Computed properties of NaCuH2O2 (Pm)

NaCuH2O2 was modelled from NaAgH2O2 (Pm; itself made from NaOH by substitution) by replacing Ag by Cu.

Method
The geometry is from PBEsol (VASP, 520 eV cutoff) under symmetry constraints. Values from the machine-learned potential SevenNet-l3i5 follow a separate relaxation.

Computing times, on virtual CPUs of a shared server
Method | k-points | One run
PBEsol (VASP) | 11×10×7 | 2.8 min on 1 CPU
SevenNet-l3i5 | n/a | under 1 s on 1 CPU
One run is the wall time to compute the 6-atom cell from scratch, at fixed geometry with those k-points, plus any analysis of its bands, orbitals and charges, which differs between methods.

An atom moved by 0.9 Å as the cell relaxed, so its bonds may not be those that it was built with. A machine-learned potential finds that this structure, once disturbed, distorts and gains at least 28 meV per atom.

Structure
The crystal is monoclinic (Pm). Its primitive cell in POSCAR format:
NaCuH2O2
1.0
3.053 0 -0.0546
0 3.7042 0
-1.4842 0 5.0243
H O Na Cu
2 2 1 1
Direct
0.0445 0 0.3834
0.0404 0.5 0.6474
0.3772 0.5 0.7263
0.7525 0 0.2357
0.2722 0.5 0.198
0.5133 0 0.8092

Stability
At 0 K, SevenNet-l3i5 finds it unstable against strain.

Properties
Property | Method and value
Band gap (eV) | PBEsol gives 0.62
Formation energy (eV/atom) | PBEsol gives −0.948, SevenNet-l3i5 gives −0.915
Volume per atom (Å³) | PBEsol gives 9.42, SevenNet-l3i5 gives 10.36

In PBEsol the gap is indirect; the valence edge is mainly Cu d; the conduction edge is mainly Cu d.